Relaxed structures: TiWRh3Co3

One point defect at a time was put into TiWRh3Co3: Rh-on-Ti antisite; W-on-Co antisite (next to 2 Co, 6 Rh, 2 Ti and 2 W). The perfect cell has 32 atoms. Its lattice was held, and the atoms relaxed.

TiWRh3Co3 (P-4m2), relaxed in r2SCAN:
{"group": "P-4m2", "cell": {"a": 3.681, "c": 7.477}, "sites": [["Co", "1b", 0.5, 0.5, 0], ["Co", "2g", 0, 0.5, 0.2356], ["Rh", "1c", 0.5, 0.5, 0.5], ["Rh", "2g", 0, 0.5, 0.7586], ["Ti", "1d", 0, 0, 0.5], ["W", "1a", 0, 0, 0]]}

TiWRh3Co3 (P-4m2), relaxed in PBEsol:
{"group": "P-4m2", "cell": {"a": 3.665, "c": 7.443}, "sites": [["Co", "1b", 0.5, 0.5, 0], ["Co", "2g", 0, 0.5, 0.2367], ["Rh", "1c", 0.5, 0.5, 0.5], ["Rh", "2g", 0, 0.5, 0.7578], ["Ti", "1d", 0, 0, 0.5], ["W", "1a", 0, 0, 0]]}

TiWRh3Co3 (P-4m2), relaxed in r2SCAN+rVV10:
{"group": "P-4m2", "cell": {"a": 3.67, "c": 7.454}, "sites": [["Co", "1b", 0.5, 0.5, 0], ["Co", "2g", 0, 0.5, 0.236], ["Rh", "1c", 0.5, 0.5, 0.5], ["Rh", "2g", 0, 0.5, 0.7584], ["Ti", "1d", 0, 0, 0.5], ["W", "1a", 0, 0, 0]]}

A neutral Rh-on-Ti antisite in TiWRh3Co3 (P-4m2), 32-atom cell, relaxed in r2SCAN:
{"group": "I-4m2", "cell": {"a": 7.361, "c": 14.953}, "sites": [["Co", "8h", 0.2498, 0.2502, 0.75], ["Co", "8i", 0, 0.2488, 0.8687], ["Co", "8i", 0, 0.2489, 0.3682], ["Rh", "2a", 0, 0, 0], ["Rh", "8g", 0.2495, 0.2495, 0], ["Rh", "8i", 0, 0.2495, 0.629], ["Rh", "8i", 0, 0.2502, 0.129], ["Ti", "2b", 0, 0, 0.5], ["Ti", "4f", 0, 0.5, 0], ["W", "2c", 0, 0.5, 0.25], ["W", "2d", 0, 0.5, 0.75], ["W", "4e", 0, 0, 0.2508]]}

A neutral Rh-on-Ti antisite in TiWRh3Co3 (P-4m2), 32-atom cell, relaxed in PBEsol:
{"group": "I-4m2", "cell": {"a": 7.331, "c": 14.885}, "sites": [["Co", "8h", 0.2497, 0.2503, 0.75], ["Co", "8i", 0, 0.2484, 0.8695], ["Co", "8i", 0, 0.249, 0.3687], ["Rh", "2a", 0, 0, 0], ["Rh", "8g", 0.2493, 0.2493, 0], ["Rh", "8i", 0, 0.2497, 0.6286], ["Rh", "8i", 0, 0.2501, 0.1286], ["Ti", "2b", 0, 0, 0.5], ["Ti", "4f", 0, 0.5, 0.0002], ["W", "2c", 0, 0.5, 0.25], ["W", "2d", 0, 0.5, 0.75], ["W", "4e", 0, 0, 0.2509]]}

A neutral Rh-on-Ti antisite in TiWRh3Co3 (P-4m2), 32-atom cell, relaxed in r2SCAN+rVV10:
{"group": "I-4m2", "cell": {"a": 7.34, "c": 14.909}, "sites": [["Co", "8h", 0.2498, 0.2502, 0.75], ["Co", "8i", 0, 0.2488, 0.8689], ["Co", "8i", 0, 0.249, 0.3684], ["Rh", "2a", 0, 0, 0], ["Rh", "8g", 0.2494, 0.2494, 0], ["Rh", "8i", 0, 0.2495, 0.6289], ["Rh", "8i", 0, 0.2502, 0.1289], ["Ti", "2b", 0, 0, 0.5], ["Ti", "4f", 0, 0.5, 0], ["W", "2c", 0, 0.5, 0.25], ["W", "2d", 0, 0.5, 0.75], ["W", "4e", 0, 0, 0.2508]]}

A neutral W-on-Co antisite (next to 2 Co, 6 Rh, 2 Ti and 2 W) in TiWRh3Co3 (P-4m2), 32-atom cell, relaxed in r2SCAN:
32
Lattice="0 7.3611 0 -7.3611 0 0 3.6805 3.6805 7.4766" pbc="T T T"
Co -3.681 1.84 1.776
W 0 1.84 1.792
Rh -5.511 3.714 1.806
Rh -1.85 3.714 1.806
Co -3.681 5.521 1.757
Co 0 5.521 1.759
Rh -5.511 7.328 1.806
Rh -1.85 7.328 1.806
Ti -3.681 3.678 3.74
Rh -5.507 5.521 3.741
Rh -1.854 5.521 3.741
Ti -3.681 7.363 3.74
Ti 0 3.734 3.8
Ti 0 7.308 3.8
Rh -1.838 9.201 3.765
Rh 1.838 9.201 3.765
Rh -3.681 9.201 5.649
Co -1.836 3.682 5.706
Co 1.836 3.682 5.706
Rh -3.681 5.521 5.682
Rh 0 5.521 5.67
Co -1.836 7.36 5.706
Co 1.836 7.36 5.706
Rh 0 9.201 5.669
W -3.681 7.42 7.425
W -3.681 10.983 7.425
W 0 3.683 7.474
Co -1.831 5.521 7.452
Co 1.831 5.521 7.452
W 0 7.359 7.474
Co -1.827 9.201 7.467
Co 1.827 9.201 7.467

A neutral W-on-Co antisite (next to 2 Co, 6 Rh, 2 Ti and 2 W) in TiWRh3Co3 (P-4m2), 32-atom cell, relaxed in PBEsol:
32
Lattice="0 7.3308 0 -7.3308 0 0 3.6654 3.6654 7.4427" pbc="T T T"
Co -3.665 1.833 1.776
W 0 1.833 1.789
Rh -5.49 3.7 1.804
Rh -1.841 3.7 1.804
Co -3.665 5.498 1.756
Co 0 5.498 1.76
Rh -5.49 7.296 1.804
Rh -1.841 7.296 1.804
Ti -3.665 3.664 3.724
Rh -5.485 5.498 3.725
Rh -1.846 5.498 3.725
Ti -3.665 7.332 3.724
Rh -1.83 9.164 3.747
Rh 1.83 9.164 3.747
Ti 0 3.716 3.781
Ti 0 7.28 3.781
Rh 0 5.498 5.639
Rh -3.665 9.163 5.618
Rh 0 9.163 5.638
Co -1.829 3.667 5.673
Co 1.829 3.667 5.673
Rh -3.665 5.498 5.65
Co -1.829 7.329 5.673
Co 1.829 7.329 5.673
W 0 3.669 7.44
Co -1.825 5.498 7.419
Co 1.825 5.498 7.419
W 0 7.327 7.44
W -3.665 7.39 7.392
Co -1.821 9.163 7.433
Co 1.821 9.163 7.433
W -3.665 10.937 7.392

A neutral W-on-Co antisite (next to 2 Co, 6 Rh, 2 Ti and 2 W) in TiWRh3Co3 (P-4m2), 32-atom cell, relaxed in r2SCAN+rVV10:
32
Lattice="0 7.3399 0 -7.3399 0 0 3.6699 3.6699 7.4543" pbc="T T T"
Co -3.67 1.835 1.774
W 0 1.835 1.788
Rh -5.495 3.704 1.802
Rh -1.845 3.704 1.802
Co -3.67 5.505 1.755
Co 0 5.505 1.757
Rh -5.495 7.306 1.802
Rh -1.845 7.306 1.802
Ti -3.67 3.668 3.73
Rh -5.491 5.505 3.731
Rh -1.848 5.505 3.731
Ti -3.67 7.341 3.73
Ti 0 3.723 3.788
Ti 0 7.287 3.788
Rh -1.834 9.175 3.754
Rh 1.834 9.175 3.754
Rh -3.67 9.175 5.631
Co -1.831 3.671 5.686
Co 1.831 3.671 5.686
Rh -3.67 5.505 5.664
Rh 0 5.505 5.652
Co -1.831 7.338 5.686
Co 1.831 7.338 5.686
Rh 0 9.175 5.65
Co -1.825 5.505 7.429
Co 1.825 5.505 7.429
W -3.67 7.399 7.404
Co -1.822 9.175 7.445
Co 1.822 9.175 7.445
W -3.67 10.951 7.404
W 0 3.672 7.451
W 0 7.337 7.451
